Relaxed structures: InAlTe2

A uniaxial stress strained InAlTe2 along [100]. Positive strain is tensile. Indices refer to the conventional cell of the ordered crystal (Cm). The atoms and the rest of the lattice relaxed, so that the only stress is the imposed one.

InAlTe2 (Cm), relaxed in PBEsol (GPAW):
{"group": "Cm", "cell": {"a": 6.821, "b": 11.931, "c": 6.696, "beta": 119.98}, "sites": [["Al", "2a", 0.227, 0.5, 0.3097], ["Al", "2a", 0.2581, 0, 0.5651], ["In", "4b", 0.0007, 0.2261, 0.0169], ["Te", "2a", 0.183, 0.5, 0.8902], ["Te", "2a", 0.3008, 0, 0.1922], ["Te", "4b", 0.494, 0.3279, 0.5229]]}

InAlTe2 (Cm), relaxed in GAM (VASP) (doubtful: it relaxed to a cell whose proportions differ from the given one's by over 8%):
{"group": "Cm", "cell": {"a": 7.013, "b": 14.433, "c": 6.986, "beta": 117.58}, "sites": [["Al", "2a", 0.0767, 0.5, 0.3113], ["Al", "2a", 0.3174, 0, 0.5691], ["In", "4b", 0.4947, 0.316, 0.9941], ["Te", "2a", 0.2429, 0, 0.9077], ["Te", "2a", 0.4137, 0.5, 0.2358], ["Te", "4b", 0.0192, 0.3559, 0.5125]]}

InAlTe2 (Cm), -1.5% uniaxial strain along [100], relaxed in HSE06 (VASP):
{"group": "Cm", "cell": {"a": 6.794, "b": 12.778, "c": 6.87, "beta": 119.61}, "sites": [["Al", "2a", 0.1878, 0.5, 0.4282], ["Al", "2a", 0.4213, 0, 0.6948], ["In", "4b", 0.4942, 0.2922, 0.9919], ["Te", "2a", 0.0959, 0, 0.7879], ["Te", "2a", 0.2807, 0.5, 0.1034], ["Te", "4b", 0.4737, 0.159, 0.4825]]}

InAlTe2 (Cm), -1.5% uniaxial strain along [100], relaxed in PBEsol (GPAW):
{"group": "Cm", "cell": {"a": 6.719, "b": 12.005, "c": 6.674, "beta": 119.27}, "sites": [["Al", "2a", 0.2279, 0.5, 0.3079], ["Al", "2a", 0.2588, 0, 0.5677], ["In", "4b", 0.0011, 0.2253, 0.0176], ["Te", "2a", 0.186, 0.5, 0.8885], ["Te", "2a", 0.2988, 0, 0.1916], ["Te", "4b", 0.4923, 0.3285, 0.523]]}

InAlTe2 (Cm), -1.5% uniaxial strain along [100], relaxed in r2SCAN (VASP):
{"group": "Cm", "cell": {"a": 6.804, "b": 12.796, "c": 6.899, "beta": 119.53}, "sites": [["Al", "2a", 0.2414, 0.5, 0.4258], ["Al", "2a", 0.2729, 0, 0.6931], ["In", "4b", 0.4967, 0.2948, 0.9986], ["Te", "2a", 0.1907, 0.5, 0.7839], ["Te", "2a", 0.3242, 0, 0.1022], ["Te", "4b", 0.0094, 0.1593, 0.4805]]}

InAlTe2 (Cm), -1.5% uniaxial strain along [100], relaxed in GAM (VASP) (doubtful: it relaxed to a cell whose proportions differ from the given one's by over 8%):
{"group": "Cm", "cell": {"a": 6.907, "b": 14.553, "c": 6.984, "beta": 117.25}, "sites": [["Al", "2a", 0.1818, 0.5, 0.4301], ["Al", "2a", 0.4255, 0, 0.6893], ["In", "4b", 0.0041, 0.1836, 0.0048], ["Te", "2a", 0.0857, 0, 0.7661], ["Te", "2a", 0.2608, 0.5, 0.0932], ["Te", "4b", 0.4798, 0.1436, 0.4875]]}

InAlTe2 (Cm), +1.5% uniaxial strain along [100], relaxed in HSE06 (VASP):
{"group": "Cm", "cell": {"a": 7.001, "b": 12.581, "c": 6.864, "beta": 120.14}, "sites": [["Al", "2a", 0.0831, 0.5, 0.3078], ["Al", "2a", 0.3092, 0, 0.5674], ["In", "4b", 0.0053, 0.2098, 0.0078], ["Te", "2a", 0.2283, 0, 0.8989], ["Te", "2a", 0.4018, 0.5, 0.2145], ["Te", "4b", 0.0227, 0.3394, 0.5163]]}

InAlTe2 (Cm), +1.5% uniaxial strain along [100], relaxed in PBEsol (GPAW):
{"group": "Cm", "cell": {"a": 6.923, "b": 11.864, "c": 6.719, "beta": 120.66}, "sites": [["Al", "2a", 0.2263, 0.5, 0.3115], ["Al", "2a", 0.2573, 0, 0.5627], ["In", "4b", 0.0005, 0.2265, 0.0161], ["Te", "2a", 0.1798, 0.5, 0.8919], ["Te", "2a", 0.303, 0, 0.1933], ["Te", "4b", 0.4955, 0.3273, 0.5227]]}

InAlTe2 (Cm), +1.5% uniaxial strain along [100], relaxed in r2SCAN (VASP):
{"group": "Cm", "cell": {"a": 7.012, "b": 12.62, "c": 6.896, "beta": 120.14}, "sites": [["Al", "2a", 0.0842, 0.5, 0.3092], ["Al", "2a", 0.3132, 0, 0.5705], ["In", "4b", 0.4971, 0.2938, 0.0006], ["Te", "2a", 0.2303, 0, 0.8998], ["Te", "2a", 0.4047, 0.5, 0.2187], ["Te", "4b", 0.026, 0.3394, 0.5188]]}

InAlTe2 (Cm), +1.5% uniaxial strain along [100], relaxed in GAM (VASP) (doubtful: it relaxed to a cell whose proportions differ from the given one's by over 8%):
{"group": "Cm", "cell": {"a": 7.119, "b": 14.288, "c": 6.993, "beta": 117.93}, "sites": [["Al", "2a", 0.0788, 0.5, 0.3118], ["Al", "2a", 0.317, 0, 0.5683], ["In", "4b", 0.493, 0.3153, 0.9932], ["Te", "2a", 0.247, 0, 0.9084], ["Te", "2a", 0.4134, 0.5, 0.2381], ["Te", "4b", 0.0181, 0.3551, 0.512]]}

InAlTe2 (Cm), +3% uniaxial strain along [100], relaxed in HSE06 (VASP):
{"group": "Cm", "cell": {"a": 7.105, "b": 12.496, "c": 6.866, "beta": 120.41}, "sites": [["Al", "2a", 0.0854, 0.5, 0.3093], ["Al", "2a", 0.3084, 0, 0.5655], ["In", "4b", 0.0038, 0.2105, 0.0069], ["Te", "2a", 0.2334, 0, 0.9], ["Te", "2a", 0.4012, 0.5, 0.2165], ["Te", "4b", 0.0213, 0.3387, 0.5158]]}

InAlTe2 (Cm), +3% uniaxial strain along [100], relaxed in PBEsol (GPAW):
{"group": "Cm", "cell": {"a": 7.026, "b": 11.803, "c": 6.745, "beta": 121.3}, "sites": [["Al", "2a", 0.2258, 0.5, 0.3135], ["Al", "2a", 0.2562, 0, 0.5604], ["In", "4b", 0.0006, 0.2268, 0.015], ["Te", "2a", 0.1761, 0.5, 0.8936], ["Te", "2a", 0.3055, 0, 0.1948], ["Te", "4b", 0.4968, 0.3268, 0.5223]]}

InAlTe2 (Cm), +3% uniaxial strain along [100], relaxed in r2SCAN (VASP):
{"group": "Cm", "cell": {"a": 7.116, "b": 12.536, "c": 6.898, "beta": 120.44}, "sites": [["Al", "2a", 0.0863, 0.5, 0.3105], ["Al", "2a", 0.3123, 0, 0.5687], ["In", "4b", 0.496, 0.2934, 0.9999], ["Te", "2a", 0.2349, 0, 0.9007], ["Te", "2a", 0.404, 0.5, 0.2204], ["Te", "4b", 0.0245, 0.3388, 0.5183]]}

InAlTe2 (Cm), +3% uniaxial strain along [100], relaxed in GAM (VASP) (doubtful: it relaxed to a cell whose proportions differ from the given one's by over 8%):
{"group": "Cm", "cell": {"a": 7.224, "b": 14.139, "c": 7.004, "beta": 118.3}, "sites": [["Al", "2a", 0.0806, 0.5, 0.3123], ["Al", "2a", 0.3165, 0, 0.5675], ["In", "4b", 0.4917, 0.3146, 0.9924], ["Te", "2a", 0.2509, 0, 0.9089], ["Te", "2a", 0.4131, 0.5, 0.2404], ["Te", "4b", 0.017, 0.3543, 0.5115]]}

InAlTe2 (Cm), +3% uniaxial strain along [100], other dimensions held, relaxed in HSE06 (VASP):
{"group": "Cm", "cell": {"a": 7.105, "b": 12.697, "c": 6.918, "beta": 120.63}, "sites": [["Al", "2a", 0.0846, 0.5, 0.3091], ["Al", "2a", 0.3099, 0, 0.5675], ["In", "4b", 0.003, 0.2061, 0.0056], ["Te", "2a", 0.2337, 0, 0.8996], ["Te", "2a", 0.4019, 0.5, 0.2188], ["Te", "4b", 0.0212, 0.3415, 0.5153]]}

InAlTe2 (Cm), +3% uniaxial strain along [100], other dimensions held, relaxed in PBEsol (GPAW):
{"group": "Cm", "cell": {"a": 7.026, "b": 11.931, "c": 6.746, "beta": 120.72}, "sites": [["Al", "2a", 0.2259, 0.5, 0.3126], ["Al", "2a", 0.2565, 0, 0.5632], ["In", "4b", 0.0014, 0.2237, 0.014], ["Te", "2a", 0.1747, 0.5, 0.8927], ["Te", "2a", 0.3072, 0, 0.198], ["Te", "4b", 0.4955, 0.3288, 0.5212]]}

InAlTe2 (Cm), +3% uniaxial strain along [100], other dimensions held, relaxed in r2SCAN (VASP):
{"group": "Cm", "cell": {"a": 7.115, "b": 12.703, "c": 6.95, "beta": 120.6}, "sites": [["Al", "2a", 0.0852, 0.5, 0.3102], ["Al", "2a", 0.3133, 0, 0.5702], ["In", "4b", 0.4961, 0.2968, 0.9994], ["Te", "2a", 0.2352, 0, 0.9003], ["Te", "2a", 0.4045, 0.5, 0.2225], ["Te", "4b", 0.024, 0.3409, 0.5175]]}

InAlTe2 (Cm), +3% uniaxial strain along [100], other dimensions held, relaxed in GAM (VASP) (doubtful: it relaxed to a cell whose proportions differ from the given one's by over 8%):
{"group": "Cm", "cell": {"a": 7.223, "b": 14.436, "c": 7.037, "beta": 118.35}, "sites": [["Al", "2a", 0.08, 0.5, 0.3124], ["Al", "2a", 0.3165, 0, 0.5682], ["In", "4b", 0.4924, 0.3187, 0.9917], ["Te", "2a", 0.2511, 0, 0.909], ["Te", "2a", 0.4132, 0.5, 0.2415], ["Te", "4b", 0.0165, 0.3573, 0.5112]]}
